Relaxed structures: GaAlO3

In GaAlO3, every Ga atom was replaced by Sc or In. Each began in the structure of GaAlO3, and the atoms and the lattice relaxed within its symmetry.

GaAlO3 (Pmn21), relaxed in HSE06 (our DFT code):
{"group": "Pmn2_1", "cell": {"a": 3.058, "b": 4.742, "c": 9.844}, "sites": [["Al", "2a", 0, 0.8243, 0.8297], ["Ga", "2a", 0, 0.6773, 0.1687], ["O", "2a", 0, 0.0072, 0.2767], ["O", "2a", 0, 0.5087, 0.7287], ["O", "2a", 0, 0.7562, 0.9963]]}

GaAlO3 (Pmn21), relaxed in r2SCAN (our DFT code):
{"group": "Pmn2_1", "cell": {"a": 3.052, "b": 4.665, "c": 9.815}, "sites": [["Al", "2a", 0, 0.853, 0.8321], ["Ga", "2a", 0, 0.6493, 0.1661], ["O", "2a", 0, 0.5474, 0.7206], ["O", "2a", 0, 0.7565, 0.9965], ["O", "2a", 0, 0.9691, 0.2847]]}

GaAlO3 (Pmn21), relaxed in BLYP (SIESTA):
{"group": "Pmn2_1", "cell": {"a": 3.132, "b": 4.705, "c": 10.024}, "sites": [["Al", "2a", 0, 0.864, 0.8337], ["Ga", "2a", 0, 0.6391, 0.1641], ["O", "2a", 0, 0.562, 0.7173], ["O", "2a", 0, 0.7602, 0.9967], ["O", "2a", 0, 0.9576, 0.2882]]}

ScAlO3 (Pmn21), unstable to distortion according to a learned potential, relaxed in PBEsol (our DFT code):
{"group": "Pmn2_1", "cell": {"a": 3.179, "b": 5.061, "c": 10.141}, "sites": [["Al", "2a", 0, 0.807, 0.8257], ["O", "2a", 0, 0.0398, 0.2748], ["O", "2a", 0, 0.5041, 0.735], ["O", "2a", 0, 0.7621, 0.9926], ["Sc", "2a", 0, 0.6923, 0.1719]]}

ScAlO3 (Pmn21), unstable to distortion according to a learned potential, relaxed in r2SCAN (our DFT code):
{"group": "Pmn2_1", "cell": {"a": 3.179, "b": 5.048, "c": 10.15}, "sites": [["Al", "2a", 0, 0.8138, 0.8263], ["O", "2a", 0, 0.032, 0.277], ["O", "2a", 0, 0.5142, 0.7336], ["O", "2a", 0, 0.7625, 0.992], ["Sc", "2a", 0, 0.6855, 0.1711]]}

ScAlO3 (Pmn21), unstable to distortion according to a learned potential, relaxed in BLYP (SIESTA):
{"group": "Pmn2_1", "cell": {"a": 3.255, "b": 5.109, "c": 10.324}, "sites": [["Al", "2a", 0, 0.806, 0.8266], ["O", "2a", 0, 0.0407, 0.2748], ["O", "2a", 0, 0.502, 0.7344], ["O", "2a", 0, 0.7613, 0.9929], ["Sc", "2a", 0, 0.6913, 0.1713]]}

InAlO3 (Pmn21), unstable to distortion according to a learned potential, relaxed in PBEsol (our DFT code):
{"group": "Pmn2_1", "cell": {"a": 3.204, "b": 4.987, "c": 10.498}, "sites": [["Al", "2a", 0, 0.8346, 0.8298], ["In", "2a", 0, 0.6709, 0.1652], ["O", "2a", 0, 0.0137, 0.2827], ["O", "2a", 0, 0.5379, 0.7339], ["O", "2a", 0, 0.7805, 0.9884]]}

InAlO3 (Pmn21), unstable to distortion according to a learned potential, relaxed in r2SCAN (our DFT code):
{"group": "Pmn2_1", "cell": {"a": 3.2, "b": 4.848, "c": 10.408}, "sites": [["Al", "2a", 0, 0.8765, 0.8337], ["In", "2a", 0, 0.6292, 0.1615], ["O", "2a", 0, 0.5974, 0.7218], ["O", "2a", 0, 0.7783, 0.9888], ["O", "2a", 0, 0.9589, 0.2942]]}

InAlO3 (Pmn21), unstable to distortion according to a learned potential, relaxed in BLYP (SIESTA):
{"group": "Pmn2_1", "cell": {"a": 3.297, "b": 4.918, "c": 10.669}, "sites": [["Al", "2a", 0, 0.8776, 0.8346], ["In", "2a", 0, 0.6278, 0.1604], ["O", "2a", 0, 0.6001, 0.7201], ["O", "2a", 0, 0.7867, 0.9897], ["O", "2a", 0, 0.9596, 0.2952]]}

ScAlO3 (Pmn21), held on the lattice of GaAlO3, relaxed in HSE06 (our DFT code):
{"group": "Pmn2_1", "cell": {"a": 3.058, "b": 4.741, "c": 9.844}, "sites": [["Al", "2a", 0, 0.9123, 0.8365], ["O", "2a", 0, 0.6487, 0.708], ["O", "2a", 0, 0.7617, 0.9921], ["O", "2a", 0, 0.8997, 0.3029], ["Sc", "2a", 0, 0.5888, 0.1605]]}

ScAlO3 (Pmn21), held on the lattice of GaAlO3, relaxed in PBEsol (our DFT code):
{"group": "Pmn2_1", "cell": {"a": 3.059, "b": 4.719, "c": 9.873}, "sites": [["Al", "2a", 0, 0.9172, 0.8371], ["O", "2a", 0, 0.655, 0.7064], ["O", "2a", 0, 0.7616, 0.9924], ["O", "2a", 0, 0.8916, 0.3042], ["Sc", "2a", 0, 0.5846, 0.1599]]}

ScAlO3 (Pmn21), held on the lattice of GaAlO3, relaxed in r2SCAN (our DFT code):
{"group": "Pmn2_1", "cell": {"a": 3.052, "b": 4.665, "c": 9.815}, "sites": [["Al", "2a", 0, 0.93, 0.8385], ["O", "2a", 0, 0.6729, 0.7041], ["O", "2a", 0, 0.7632, 0.9917], ["O", "2a", 0, 0.8765, 0.3077], ["Sc", "2a", 0, 0.5723, 0.158]]}

ScAlO3 (Pmn21), held on the lattice of GaAlO3, relaxed in BLYP (SIESTA):
{"group": "Pmn2_1", "cell": {"a": 3.132, "b": 4.706, "c": 10.024}, "sites": [["Al", "2a", 0, 0.9228, 0.8386], ["O", "2a", 0, 0.6615, 0.7047], ["O", "2a", 0, 0.7592, 0.9922], ["O", "2a", 0, 0.8852, 0.306], ["Sc", "2a", 0, 0.5776, 0.1586]]}
